Relaxed structures: Fe2CoNi

In Fe2CoNi, a fraction x of the Ni atoms was replaced by Pd. Every composition used one cell of 16 atoms with 4 of these sites, and the atoms and the lattice relaxed.

Fe2CoNi (Pmma), spin-polarized, relaxed in PBEsol (VASP):
{"group": "Pmma", "cell": {"a": 4.958, "b": 3.487, "c": 9.932}, "sites": [["Co", "2f", 0.25, 0.5, 0.2507], ["Co", "2f", 0.25, 0.5, 0.5021], ["Fe", "4i", 0.0001, 0, 0.6248], ["Fe", "4i", 0.0011, 0, 0.1261], ["Ni", "2f", 0.25, 0.5, 0.7505], ["Ni", "2f", 0.25, 0.5, 0.9991]]}
